Relaxed structures: Al

The crystal structure of Al was changed from P63/mmc to fcc or bcc. The composition was held, and the atoms and the lattice relaxed within each structure's symmetry.

Al (P63/mmc), relaxed in PBEsol+D3(BJ) (GPAW):
{"group": "P6_3/mmc", "cell": {"a": 2.794, "c": 9.268}, "sites": [["Al", "2a", 0, 0, 0], ["Al", "2c", "1/3", "2/3", 0.25]]}

Al (Im-3m), unstable to distortion according to a learned potential, relaxed in PBEsol+D3(BJ) (GPAW):
{"group": "Im-3m", "cell": {"a": 3.171}, "sites": [["Al", "2a", 0, 0, 0]]}

Al (Im-3m), unstable to distortion according to a learned potential, relaxed in rSCAN (VASP):
{"group": "Im-3m", "cell": {"a": 3.19}, "sites": [["Al", "2a", 0, 0, 0]]}
